Relaxed structures: Y2Zn2Al

Films of Y2Zn2Al with (100) faces were cut to different thicknesses. Each has the bulk's composition, and bare surfaces. Indices refer to the conventional cell of the ordered crystal (P4/mbm). The in-plane lattice was held at the bulk's, and all atoms relaxed.

Y2Zn2Al (P4/mbm), relaxed in r2SCAN+rVV10:
{"group": "P4/mbm", "cell": {"a": 6.982, "c": 4.393}, "sites": [["Al", "2b", 0, 0, 0.5], ["Y", "4g", 0.1745, 0.6745, 0], ["Zn", "4h", 0.1268, 0.3732, 0.5]]}

The (100) surface of Y2Zn2Al (P4/mbm), 6.9 Å film, relaxed in r2SCAN:
10
Lattice="7.0081 0 0 0 4.4063 0 0 0 18.8737" pbc="T T F"
Y 5.131 0 6.645
Zn 2.44 2.203 6.75
Al 6.966 2.203 7.965
Zn 4.355 2.203 8.434
Y 2.133 0 8.784
Y 5.637 0 10.089
Zn 0.851 2.203 10.44
Al 3.462 2.203 10.909
Zn 5.944 2.203 12.123
Y 1.627 0 12.229

The (100) surface of Y2Zn2Al (P4/mbm), 6.9 Å film, relaxed in PBEsol:
10
Lattice="6.9202 0 0 0 4.3701 0 0 0 18.8737" pbc="T T F"
Y 5.058 0 6.673
Zn 2.402 2.185 6.768
Al 6.883 2.185 7.977
Zn 4.302 2.185 8.445
Y 2.116 0 8.792
Y 5.576 0 10.081
Zn 0.842 2.185 10.429
Al 3.423 2.185 10.896
Zn 5.862 2.185 12.105
Y 1.597 0 12.2

The (100) surface of Y2Zn2Al (P4/mbm), 6.9 Å film, relaxed in r2SCAN+rVV10:
10
Lattice="6.9821 0 0 0 4.3921 0 0 0 18.8737" pbc="T T F"
Y 5.112 0 6.642
Zn 2.428 2.196 6.754
Al 6.941 2.196 7.968
Zn 4.338 2.196 8.434
Y 2.128 0 8.787
Y 5.619 0 10.087
Zn 0.847 2.196 10.44
Al 3.45 2.196 10.905
Zn 5.919 2.196 12.12
Y 1.621 0 12.232

The (100) surface of Y2Zn2Al (P4/mbm), 10.4 Å film, relaxed in r2SCAN:
15
Lattice="7.0081 0 0 0 4.4063 0 0 0 22.3338" pbc="T T F"
Y 5.113 0 6.643
Zn 2.454 2.203 6.73
Al 0.02 2.203 7.865
Zn 4.379 2.203 8.44
Y 2.23 0 8.787
Y 5.722 0 9.99
Zn 0.922 2.203 10.296
Al 3.504 2.203 11.167
Zn 6.086 2.203 12.037
Y 1.286 0 12.344
Y 4.778 0 13.547
Zn 2.629 2.203 13.893
Al 6.988 2.203 14.468
Zn 4.554 2.203 15.604
Y 1.895 0 15.691

The (100) surface of Y2Zn2Al (P4/mbm), 10.4 Å film, relaxed in PBEsol:
15
Lattice="6.9202 0 0 0 4.3701 0 0 0 22.3338" pbc="T T F"
Y 5.038 0 6.701
Zn 2.428 2.185 6.769
Al 0.019 2.185 7.903
Zn 4.318 2.185 8.491
Y 2.206 0 8.808
Y 5.658 0 10.007
Zn 0.925 2.185 10.307
Al 3.46 2.185 11.167
Zn 5.995 2.185 12.027
Y 1.262 0 12.327
Y 4.715 0 13.526
Zn 2.602 2.185 13.843
Al 6.901 2.185 14.431
Y 1.882 0 15.633
Zn 4.492 2.185 15.564

The (100) surface of Y2Zn2Al (P4/mbm), 10.4 Å film, relaxed in r2SCAN+rVV10:
15
Lattice="6.9821 0 0 0 4.3921 0 0 0 22.3338" pbc="T T F"
Y 5.091 0 6.643
Zn 2.446 2.196 6.737
Al 0.02 2.196 7.874
Zn 4.362 2.196 8.449
Y 2.223 0 8.791
Y 5.698 0 9.994
Zn 0.919 2.196 10.299
Al 3.491 2.196 11.167
Zn 6.063 2.196 12.034
Y 1.284 0 12.34
Y 4.76 0 13.542
Zn 2.62 2.196 13.885
Al 6.962 2.196 14.46
Zn 4.537 2.196 15.597
Y 1.891 0 15.691

The (100) surface of Y2Zn2Al (P4/mbm), 13.8 Å film, relaxed in r2SCAN:
20
Lattice="7.0081 0 0 0 4.4063 0 0 0 25.7938" pbc="T T F"
Y 5.105 0 6.605
Zn 2.445 2.203 6.709
Al 0.001 2.203 7.826
Zn 4.37 2.203 8.425
Y 2.214 0 8.782
Y 5.716 0 9.961
Zn 0.901 2.203 10.27
Al 3.469 2.203 11.139
Zn 6.099 2.203 12.017
Y 1.216 0 12.357
Y 4.72 0 13.437
Zn 2.595 2.203 13.776
Al 6.973 2.203 14.655
Zn 4.405 2.203 15.524
Y 2.212 0 15.833
Y 5.718 0 17.011
Zn 0.866 2.203 17.369
Al 3.505 2.203 17.968
Zn 5.949 2.203 19.085
Y 1.601 0 19.189

The (100) surface of Y2Zn2Al (P4/mbm), 13.8 Å film, relaxed in PBEsol:
20
Lattice="6.9202 0 0 0 4.3701 0 0 0 25.7938" pbc="T T F"
Y 5.027 0 6.678
Zn 2.412 2.185 6.77
Al 6.918 2.185 7.882
Zn 4.309 2.185 8.488
Y 2.187 0 8.825
Y 5.646 0 9.996
Zn 0.902 2.185 10.302
Al 3.436 2.185 11.157
Zn 6.02 2.185 12.035
Y 1.204 0 12.358
Y 4.664 0 13.436
Zn 2.56 2.185 13.759
Al 6.896 2.185 14.637
Zn 4.362 2.185 15.492
Y 2.186 0 15.798
Y 5.647 0 16.968
Zn 0.848 2.185 17.306
Al 3.458 2.185 17.912
Zn 5.872 2.185 19.024
Y 1.567 0 19.116

The (100) surface of Y2Zn2Al (P4/mbm), 13.8 Å film, relaxed in r2SCAN+rVV10:
20
Lattice="6.9821 0 0 0 4.3921 0 0 0 25.7938" pbc="T T F"
Y 5.083 0 6.614
Zn 2.436 2.196 6.724
Al 0.001 2.196 7.84
Zn 4.353 2.196 8.439
Y 2.207 0 8.795
Y 5.694 0 9.97
Zn 0.898 2.196 10.279
Al 3.458 2.196 11.143
Zn 6.076 2.196 12.022
Y 1.212 0 12.358
Y 4.703 0 13.436
Zn 2.585 2.196 13.772
Al 6.949 2.196 14.651
Zn 4.389 2.196 15.515
Y 2.203 0 15.823
Y 5.699 0 16.999
Zn 0.862 2.196 17.355
Al 3.492 2.196 17.954
Zn 5.927 2.196 19.07
Y 1.592 0 19.18
